Computed properties of Hf2MnCdC (P4/mmm)

This crystal was derived from Sc2MnAuC (P4/mmm) by replacing Au by Cd, then replacing Sc by Hf.

r2SCAN: meta-GGA DFT (our DFT code), gave the structure
HSE06: hybrid DFT (our DFT code), at the r2SCAN geometry
PBEsol: plane-wave DFT (our DFT code), relaxed for itself

Computing times, on virtual CPUs of a shared AMD EPYC server
Method | k-points | One run
r2SCAN (our DFT code) | 6×6×6 | 58 s on 1 CPU
r2SCAN (VASP) | 6×6×6 | not given
PBEsol (our DFT code) | 6×6×6 | 41 s on 1 CPU
r2SCAN (our DFT code, second run) | 6×6×6 | 46 s on 1 CPU
HSE06 (our DFT code) | 6×6×6 | 60 s on 8 CPUs
HSE12s (our DFT code) | 6×6×6 | 69 s on 8 CPUs
PBEsol+DMFT (w2dynamics) | 12×10×10 | not given
One run is the wall time to compute the 10-atom cell from scratch, at fixed geometry with those k-points, plus any analysis of its bands, orbitals and charges, which differs between methods. DMFT's k-points and times are for primitive cells, which can have fewer atoms, and one run covers its bands and all the iterations of its loop.

A machine-learned potential finds that this structure, once disturbed, distorts and gains at least 10 meV per atom. The properties listed below are for a state with no moment on Mn. The formation energy's elemental references include diamond-cubic C and antiferromagnetic fcc Mn. HSE06 tends to make a metal's bands too wide and its moments too large, so a GGA is often nearer to measurement. The density of states is a broadened average over interpolated bands, and can be 20% or more from the value at the Fermi level itself. A review of the runs doubts the formation energy, density of states and volume per atom from HSE06 (our DFT code), HSE12s (our DFT code), r2SCAN (our DFT code), r2SCAN (our DFT code, second run) and GAM (VASP), as a missing or small moment may come from starting with too little spin, or none.

data_Hf2MnCdC
_symmetry_space_group_name_H-M 'P4/mmm'
_symmetry_Int_Tables_number 123
_cell_length_a 4.584
_cell_length_b 4.584
_cell_length_c 3.726
_cell_angle_alpha 90
_cell_angle_beta 90
_cell_angle_gamma 90
loop_
_atom_site_label
_atom_site_fract_x
_atom_site_fract_y
_atom_site_fract_z
C1 0 0 0.5
Hf1 0 0.5 0.5
Mn1 0 0 0
Cd1 0.5 0.5 0

Property | Method and value
Formation energy (eV/atom) | r2SCAN gives −0.269, PBEsol gives −0.333
Volume per atom (Å³) | r2SCAN gives 15.66, PBEsol gives 15.35
Bulk modulus (GPa) | PBEsol gives 179
Density of states within 0.4 eV of E_F (states/eV per atom) | r2SCAN gives 0.48, HSE06 gives 0.34, PBEsol gives 0.56

It has no band gap in r2SCAN, and the states at the Fermi level are mainly Mn d and Hf d. It has none in HSE06 or HSE12s either. GAM in the program VASP disagrees on the formation energy, giving 0.110 eV/atom. The machine-learned potential SevenNet-l3i5 disagrees on the bulk modulus, giving 126 GPa. Dynamical mean-field theory (PBEsol+DMFT in w2dynamics; U = 6 eV and J = 0.76 eV on Mn d) describes the paramagnet at 600 K. Such results depend on U and J. The paramagnet is a Fermi liquid. It has a mass enhancement of 1.4 and no large unscreened d moment.

At 0 K, PBEsol finds it unstable, with imaginary vibration at the zone centre (down to 45i cm⁻¹).